Relaxed structures: SnSi3C2Ge2

Films of SnSi3C2Ge2 with (11-20) faces were cut to different thicknesses. Each has the bulk's composition, and bare surfaces. Indices refer to the conventional cell of the ordered crystal (P3m1). The in-plane lattice was held at the bulk's, and all atoms relaxed.

The (11-20) surface of SnSi3C2Ge2 (P3m1), 3.6 Å film, relaxed in PBE:
16
Lattice="12.1081 0 0 0 6.3113 0 0 0 14.8218" pbc="T T F"
Ge 2.93 1.474 5.955
Ge 9.274 4.944 6.013
C 6.458 3.11 6.802
Si 8.213 3.172 7.149
Sn 5.277 1.461 7.234
C 0.08 3.183 7.319
Si 11.311 4.777 7.253
Si 1.886 3.124 7.355
C 0.08 0.027 7.503
Si 1.886 6.279 7.467
Si 11.311 1.621 7.568
Sn 5.277 4.616 7.588
Si 8.213 0.016 7.673
C 6.458 6.266 8.02
Ge 9.274 1.789 8.809
Ge 2.93 4.63 8.867

The (11-20) surface of SnSi3C2Ge2 (P3m1), 5.5 Å film, relaxed in PBE:
24
Lattice="12.1081 0 0 0 6.3113 0 0 0 16.6435" pbc="T T F"
Ge 2.784 0.754 5.914
Ge 9.243 5.519 5.981
C 6.376 3.213 6.604
Sn 5.44 1.289 6.664
Si 1.856 2.862 6.718
Si 8.13 3.505 6.749
C 0.092 3.191 6.937
Si 11.327 4.873 7.154
C 0.064 0.036 8.322
C 6.344 0.044 8.322
Si 1.944 0.294 8.322
Ge 9.207 1.962 8.322
Si 11.593 1.991 8.322
Ge 2.918 4.343 8.322
Sn 5.521 4.305 8.322
Si 8.203 6.037 8.322
Si 11.327 4.873 9.489
C 0.092 3.191 9.707
Si 1.856 2.862 9.925
Si 8.13 3.505 9.894
Sn 5.44 1.289 9.979
C 6.376 3.213 10.04
Ge 2.784 0.754 10.729
Ge 9.243 5.519 10.663

The (11-20) surface of SnSi3C2Ge2 (P3m1), 7.3 Å film, relaxed in PBE:
32
Lattice="12.1081 0 0 0 6.3113 0 0 0 18.4653" pbc="T T F"
Ge 2.68 0.895 5.803
Ge 9.283 5.389 5.982
C 6.378 3.193 6.623
Si 8.168 3.41 6.72
Sn 5.292 1.357 6.773
Si 1.838 2.897 6.871
C 0.08 3.224 7.204
Si 11.345 4.875 7.293
Si 1.954 0.155 8.098
Si 8.198 6.186 8.102
C 6.329 0.044 8.224
Sn 5.593 4.286 8.328
C 0.06 6.292 8.257
Ge 9.158 2.02 8.378
Si 11.552 1.951 8.417
Ge 2.951 4.317 8.379
Si 11.552 5.106 10.049
Sn 5.593 1.13 10.138
Ge 2.951 1.161 10.086
Ge 9.158 5.176 10.087
C 0.06 3.136 10.208
C 6.329 3.2 10.242
Si 8.198 3.031 10.364
Si 1.954 3.31 10.367
Si 11.345 1.719 11.172
C 0.08 0.069 11.262
Si 1.838 6.052 11.595
Si 8.168 0.254 11.745
Sn 5.292 4.513 11.693
C 6.378 0.038 11.842
Ge 9.283 2.234 12.483
Ge 2.68 4.05 12.662

The (11-20) surface of SnSi3C2Ge2 (P3m1), 9.1 Å film, relaxed in PBE:
40
Lattice="12.1081 0 0 0 6.3113 0 0 0 20.2871" pbc="T T F"
Ge 2.624 0.828 5.85
Ge 9.292 5.427 6.025
C 6.372 3.171 6.614
Si 8.152 3.413 6.675
Sn 5.293 1.338 6.755
Si 1.763 2.891 6.782
C 0.037 3.253 7.195
Si 11.294 4.88 7.402
Si 8.216 6.186 8.134
Si 1.939 0.152 8.186
Ge 2.929 4.305 8.223
C 6.34 0.022 8.262
Ge 9.193 2.022 8.28
Sn 5.555 4.27 8.301
C 0.039 0.005 8.483
Si 11.574 2.044 8.523
Ge 2.974 1.078 10.144
Sn 5.659 1.092 10.144
C 0.063 2.985 10.144
Si 8.16 3.11 10.144
Si 1.96 3.203 10.144
C 6.298 3.228 10.144
Ge 9.18 5.243 10.144
Si 11.628 5.252 10.144
C 0.039 0.005 11.804
Si 11.574 2.044 11.764
C 6.34 0.022 12.025
Ge 9.193 2.022 12.007
Sn 5.555 4.27 11.986
Si 1.939 0.152 12.101
Ge 2.929 4.305 12.064
Si 8.216 6.186 12.153
Si 11.294 4.88 12.885
C 0.037 3.253 13.092
Sn 5.293 1.338 13.532
Si 1.763 2.891 13.505
Si 8.152 3.413 13.612
C 6.372 3.171 13.673
Ge 9.292 5.427 14.262
Ge 2.624 0.828 14.437
